Computed properties of Ta5VC6 (P-3m1)

This crystal was built from Ta5NbC6 (P-3m1; itself made from TaC by substitution) by replacing Nb by V.

How was it computed?
We optimised the atoms and lattice with plane-wave PBE in GPAW, keeping the symmetry. For comparison we relaxed it with the machine-learned potential PET-MAD-S 1.6.

Computing times, on virtual CPUs of a shared server
Method | k-points | One run
PBE (GPAW) | 11×11×2 | 2.9 min on 2 CPUs
PET-MAD-S 1.6 | n/a | under 1 s on 1 CPU
One run is the wall time to compute the 12-atom cell from scratch, at fixed geometry with those k-points, plus any analysis of its bands, orbitals and charges, which differs between methods.

The density of states is a broadened average over interpolated bands, and can be 20% or more from the value at the Fermi level itself. The formation energy's elemental references include diamond-cubic C.

Where are the atoms?
The crystal is trigonal (P-3m1). Its primitive cell in extended XYZ format, in Å:
12
Lattice="3.1411 0 0 -1.5706 2.7203 0 0 0 15.291" pbc="T T T"
C 0 1.814 14.124
C 0 0 11.553
C 1.571 0.907 8.943
C 0 1.814 6.348
C 0 0 3.738
C 1.571 0.907 1.167
V 0 0 0
Ta 1.571 0.907 12.865
Ta 0 1.814 10.237
Ta 0 0 7.645
Ta 1.571 0.907 5.054
Ta 0 1.814 2.426

What is known of its stability?
At 0 K, PET-MAD-S 1.6 finds no imaginary vibration in a supercell of 48 atoms.

What does the calculation predict?
Property | PBE | PET-MAD-S 1.6
Formation energy (eV/atom) | −0.609 | −0.703
Volume per atom (Å³) | 10.89 | 10.74
Bulk modulus (GPa) | n/a | 250
Density of states within 0.4 eV of E_F (states/eV per atom) | 0.37 | n/a

It has no band gap in PBE, and the states at the Fermi level are mainly Ta d and V d.